Crystal record: Pt2CuAl (Fm-3m)

Pt2CuAl was built from Pt2CuAl (I4/mmm) by relaxing it anew from a structure of space group Fm-3m.

Method
r2SCAN: meta-GGA DFT (our DFT code), gave the structure
HSE06: hybrid DFT (our DFT code), relaxed for itself

Computing times, on virtual CPUs of a shared AMD EPYC server
Method | k-points | One run
r2SCAN (our DFT code) | 11×11×11 | 23 s on 1 CPU
SCAN (VASP) | 11×11×11 | not given
HISS (our DFT code) | 9×9×9 | 29 s on 4 CPUs
HSE06 (our DFT code) | 9×9×9 | 26 s on 4 CPUs
One run is the wall time to compute the 4-atom cell from scratch, at fixed geometry with those k-points, plus any analysis of its bands, orbitals and charges, which differs between methods.

A machine-learned potential finds that this structure, once disturbed, distorts and gains at least 51 meV per atom. The plasma energy is the unscreened one, from the bands' slopes on the Fermi surface, which was sampled on a fine grid of its own, and not on the k-mesh. It is not the plasmon's energy, which is shifted by transitions between bands. Among metals that have been measured, Drude fits to optical data mostly come within 10% of such values for simple and noble metals. They are up to about 40% lower for transition metals and their compounds, and lower still for strongly correlated ones. Spin-orbit coupling can matter with Pt: in tests on metals with 5d elements, it lowered the plasma energy by 5% typically and 17% at most. The product ρλ of resistivity and mean free path follows from the Fermi surface alone, which was sampled on a fine grid of its own, and not on the k-mesh. It assumes one mean free path λ for all electrons, and gives neither ρ nor λ by itself. The smaller it is, the less resistivity a thin film's or wire's surfaces add. As a guide to real films it is rough: among metals that have been measured, fits to resistivity against thickness match it for some, and are larger for most, at times tenfold. Spin-orbit coupling can matter with Pt: in tests on W and Pt, it raised ρλ by 10 to 25%. HSE06 tends to make a metal's bands too wide and its moments too large, so a GGA is often nearer to measurement.

Structure
The crystal is cubic (Fm-3m). Its primitive cell in POSCAR format:
Pt2CuAl
1.0
0 3.0189 3.0189
3.0189 0 3.0189
3.0189 3.0189 0
Al Cu Pt
1 1 2
Direct
0.5 0.5 0.5
0 0 0
0.25 0.25 0.25
0.75 0.75 0.75

Properties
Formation energy (eV/atom): r2SCAN gives −0.707, HSE06 gives −0.807
Volume per atom (Å³): r2SCAN gives 13.76, HSE06 gives 13.79
Drude plasma energy (mean over directions), in eV: r2SCAN gives 7.01
Resistivity times mean free path, ρλ (mean over directions), in 10⁻¹⁶ Ω m²: r2SCAN gives 8.3

It has no band gap in r2SCAN. It has none in HISS or HSE06 either.

Stability
At 0 K, PBEsol in our DFT code finds it unstable against strain, though GAM in the program VASP finds no imaginary vibration at the zone centre. In r2SCAN another structure, of space group I4/mmm, lies 53 meV/atom lower.